Computed properties of Ti2NbAl9 (Fmmm)

This crystal was built from TiAl3 (I4/mmm) by replacing 33.3% of the Ti by Nb in an ordered pattern.

Our DFT code relaxed the cell in r2SCAN, with our DFT code's soft PAW datasets, plane waves to 500 eV, Gaussian smearing of 0.1 eV. A copy was also relaxed with the hybrid HSE06 (our DFT code), PBEsol (our DFT code) and the machine-learned potential PET-MAD-S 1.6.

Computing times, on virtual CPUs of a shared AMD EPYC server
Method | k-points | One run
r2SCAN (our DFT code) | 7×7×7 | 67 s on 1 CPU
r2SCAN (VASP) | 7×7×7 | not given
PBEsol (our DFT code) | 7×7×7 | 38 s on 1 CPU
r2SCAN+rVV10 (VASP) | 7×7×7 | not given
HSE06 (our DFT code) | 7×7×7 | 36 s on 8 CPUs
HSEsol (our DFT code) | 7×7×7 | 35 s on 8 CPUs
PET-MAD-S 1.6 | n/a | under 1 s on 1 CPU
One run is the wall time to compute the 12-atom cell from scratch, at fixed geometry with those k-points, plus any analysis of its bands, orbitals and charges, which differs between methods.

HSE06 tends to make a metal's bands too wide and its moments too large, so a GGA is often nearer to measurement. The density of states is a broadened average over interpolated bands, and can be 20% or more from the value at the Fermi level itself.

data_Ti2NbAl9
_symmetry_space_group_name_H-M 'Fmmm'
_symmetry_Int_Tables_number 69
_cell_length_a 5.411
_cell_length_b 8.579
_cell_length_c 16.23
_cell_angle_alpha 90
_cell_angle_beta 90
_cell_angle_gamma 90
loop_
_atom_site_label
_atom_site_fract_x
_atom_site_fract_y
_atom_site_fract_z
Al1 0 0 0.1677
Al2 0 0 0.5
Al3 0.25 0.25 0.0836
Al4 0.25 0.25 0.25
Nb1 0 0 0
Ti1 0 0 0.3332

Formation energy (eV/atom): r2SCAN gives −0.455, HSE06 gives −0.464, PBEsol gives −0.418, PET-MAD-S 1.6 gives −0.449
Volume per atom (Å³): r2SCAN gives 15.69, HSE06 gives 15.69, PBEsol gives 15.60, PET-MAD-S 1.6 gives 15.66
Bulk modulus (GPa): HSE06 gives 122, PBEsol gives 119, PET-MAD-S 1.6 gives 106
Density of states within 0.4 eV of E_F (states/eV per atom): r2SCAN gives 0.33, HSE06 gives 0.27, PBEsol gives 0.36
Shear modulus (GPa): HSE06 gives 104, PBEsol gives 100, PET-MAD-S 1.6 gives 92
Debye temperature from elasticity (K): HSE06 gives 685, PBEsol gives 669, PET-MAD-S 1.6 gives 642

It has no band gap in r2SCAN. It has none in HSE06 or HSEsol either.

At 0 K, r2SCAN finds no imaginary vibration at the zone centre.